Relaxed structures: Cd3Zn3S2Se4

Biaxial strain was applied to Cd3Zn3S2Se4 in the (001) plane. Positive strain is tensile. Indices refer to the conventional cell of the ordered crystal (Pm). The atoms and the rest of the lattice relaxed, so that the only stress is the imposed one.

Cd3Zn3S2Se4 (Pm), relaxed in PBEsol (VASP):
{"group": "Pm", "cell": {"a": 7.057, "b": 4.066, "c": 10.059, "beta": 90.22}, "sites": [["Cd", "1a", 0.3391, 0, 0.3238], ["Cd", "1b", 0.1577, 0.5, 0.6823], ["Cd", "1b", 0.8299, 0.5, 0.3179], ["S", "1a", 0.9818, 0, 0.7659], ["S", "1b", 0.8327, 0.5, 0.0675], ["Se", "1a", 0.3317, 0, 0.0634], ["Se", "1a", 0.6719, 0, 0.4334], ["Se", "1b", 0.1644, 0.5, 0.4231], ["Se", "1b", 0.5165, 0.5, 0.7535], ["Zn", "1a", 0.6774, 0, 0.6767], ["Zn", "1a", 0.9854, 0, 0.9969], ["Zn", "1b", 0.5116, 0.5, 0.9957]]}

Cd3Zn3S2Se4 (Pm), -0.8% biaxial strain in the (001) plane, relaxed in r2SCAN (VASP):
{"group": "Pm", "cell": {"a": 7.051, "b": 4.059, "c": 10.189, "beta": 90.28}, "sites": [["Cd", "1a", 0.3403, 0, 0.3226], ["Cd", "1b", 0.1573, 0.5, 0.6808], ["Cd", "1b", 0.8295, 0.5, 0.3173], ["S", "1a", 0.9813, 0, 0.7676], ["S", "1b", 0.832, 0.5, 0.0681], ["Se", "1a", 0.3318, 0, 0.0638], ["Se", "1a", 0.6724, 0, 0.4354], ["Se", "1b", 0.1647, 0.5, 0.4235], ["Se", "1b", 0.5167, 0.5, 0.7541], ["Zn", "1a", 0.6777, 0, 0.6765], ["Zn", "1a", 0.9854, 0, 0.9968], ["Zn", "1b", 0.5109, 0.5, 0.9936]]}

Cd3Zn3S2Se4 (Pm), -0.8% biaxial strain in the (001) plane, relaxed in PBEsol (VASP):
{"group": "Pm", "cell": {"a": 7.001, "b": 4.034, "c": 10.121, "beta": 90.24}, "sites": [["Cd", "1a", 0.3404, 0, 0.3228], ["Cd", "1b", 0.1569, 0.5, 0.6808], ["Cd", "1b", 0.83, 0.5, 0.3165], ["S", "1a", 0.9815, 0, 0.7669], ["S", "1b", 0.8327, 0.5, 0.068], ["Se", "1a", 0.3316, 0, 0.0644], ["Se", "1a", 0.673, 0, 0.4347], ["Se", "1b", 0.1647, 0.5, 0.4237], ["Se", "1b", 0.5158, 0.5, 0.7545], ["Zn", "1a", 0.6766, 0, 0.6763], ["Zn", "1a", 0.9856, 0, 0.9963], ["Zn", "1b", 0.5112, 0.5, 0.995]]}

Cd3Zn3S2Se4 (Pm), +0.8% biaxial strain in the (001) plane, relaxed in r2SCAN (VASP):
{"group": "Pm", "cell": {"a": 7.165, "b": 4.124, "c": 10.068, "beta": 90.25}, "sites": [["Cd", "1a", 0.3387, 0, 0.3247], ["Cd", "1b", 0.1588, 0.5, 0.6833], ["Cd", "1b", 0.8298, 0.5, 0.3198], ["S", "1a", 0.9819, 0, 0.7653], ["S", "1b", 0.8318, 0.5, 0.067], ["Se", "1a", 0.3315, 0, 0.0623], ["Se", "1a", 0.6712, 0, 0.4329], ["Se", "1b", 0.1645, 0.5, 0.4221], ["Se", "1b", 0.5177, 0.5, 0.7525], ["Zn", "1a", 0.6785, 0, 0.6775], ["Zn", "1a", 0.9847, 0, 0.9972], ["Zn", "1b", 0.511, 0.5, 0.9954]]}

Cd3Zn3S2Se4 (Pm), +0.8% biaxial strain in the (001) plane, relaxed in PBEsol (VASP):
{"group": "Pm", "cell": {"a": 7.114, "b": 4.099, "c": 9.997, "beta": 90.23}, "sites": [["Cd", "1a", 0.3386, 0, 0.3249], ["Cd", "1b", 0.1577, 0.5, 0.6836], ["Cd", "1b", 0.8303, 0.5, 0.3193], ["S", "1a", 0.9816, 0, 0.7648], ["S", "1b", 0.8327, 0.5, 0.067], ["Se", "1a", 0.3318, 0, 0.0626], ["Se", "1a", 0.6716, 0, 0.4321], ["Se", "1b", 0.1646, 0.5, 0.4224], ["Se", "1b", 0.5166, 0.5, 0.7525], ["Zn", "1a", 0.6772, 0, 0.677], ["Zn", "1a", 0.9853, 0, 0.9974], ["Zn", "1b", 0.5118, 0.5, 0.9964]]}

Cd3Zn3S2Se4 (Pm), +1.6% biaxial strain in the (001) plane, relaxed in r2SCAN (VASP):
{"group": "Pm", "cell": {"a": 7.222, "b": 4.157, "c": 10.01, "beta": 90.27}, "sites": [["Cd", "1a", 0.3383, 0, 0.3258], ["Cd", "1b", 0.1586, 0.5, 0.6848], ["Cd", "1b", 0.8307, 0.5, 0.3212], ["S", "1a", 0.9812, 0, 0.7641], ["S", "1b", 0.832, 0.5, 0.0666], ["Se", "1a", 0.3318, 0, 0.0616], ["Se", "1a", 0.6711, 0, 0.4316], ["Se", "1b", 0.165, 0.5, 0.4216], ["Se", "1b", 0.5175, 0.5, 0.7517], ["Zn", "1a", 0.6776, 0, 0.6776], ["Zn", "1a", 0.9847, 0, 0.9973], ["Zn", "1b", 0.5115, 0.5, 0.9962]]}

Cd3Zn3S2Se4 (Pm), +1.6% biaxial strain in the (001) plane, relaxed in PBEsol (VASP):
{"group": "Pm", "cell": {"a": 7.17, "b": 4.131, "c": 9.937, "beta": 90.24}, "sites": [["Cd", "1a", 0.3382, 0, 0.326], ["Cd", "1b", 0.1576, 0.5, 0.6848], ["Cd", "1b", 0.8308, 0.5, 0.3206], ["S", "1a", 0.9814, 0, 0.7638], ["S", "1b", 0.8328, 0.5, 0.0664], ["Se", "1a", 0.3321, 0, 0.0619], ["Se", "1a", 0.6714, 0, 0.4309], ["Se", "1b", 0.1648, 0.5, 0.4217], ["Se", "1b", 0.5165, 0.5, 0.7516], ["Zn", "1a", 0.677, 0, 0.6774], ["Zn", "1a", 0.9854, 0, 0.9978], ["Zn", "1b", 0.5121, 0.5, 0.9971]]}

Cd3Zn3S2Se4 (Pm), +1.6% biaxial strain in the (001) plane, other dimensions held, relaxed in r2SCAN (VASP):
{"group": "Pm", "cell": {"a": 7.222, "b": 4.157, "c": 10.129, "beta": 90.26}, "sites": [["Cd", "1a", 0.3389, 0, 0.3251], ["Cd", "1b", 0.1585, 0.5, 0.6828], ["Cd", "1b", 0.8301, 0.5, 0.3206], ["S", "1a", 0.9817, 0, 0.7649], ["S", "1b", 0.8317, 0.5, 0.0673], ["Se", "1a", 0.3319, 0, 0.0626], ["Se", "1a", 0.6713, 0, 0.4327], ["Se", "1b", 0.1649, 0.5, 0.4215], ["Se", "1b", 0.5173, 0.5, 0.7526], ["Zn", "1a", 0.6782, 0, 0.6778], ["Zn", "1a", 0.9844, 0, 0.9967], ["Zn", "1b", 0.5112, 0.5, 0.9955]]}

Cd3Zn3S2Se4 (Pm), +1.6% biaxial strain in the (001) plane, other dimensions held, relaxed in PBEsol (VASP):
{"group": "Pm", "cell": {"a": 7.17, "b": 4.131, "c": 10.059, "beta": 90.23}, "sites": [["Cd", "1a", 0.3383, 0, 0.3255], ["Cd", "1b", 0.1576, 0.5, 0.6833], ["Cd", "1b", 0.8305, 0.5, 0.3199], ["S", "1a", 0.9815, 0, 0.7644], ["S", "1b", 0.8327, 0.5, 0.0673], ["Se", "1a", 0.3322, 0, 0.0631], ["Se", "1a", 0.6714, 0, 0.4317], ["Se", "1b", 0.1647, 0.5, 0.4221], ["Se", "1b", 0.5164, 0.5, 0.7525], ["Zn", "1a", 0.6771, 0, 0.677], ["Zn", "1a", 0.9855, 0, 0.9967], ["Zn", "1b", 0.5121, 0.5, 0.9963]]}
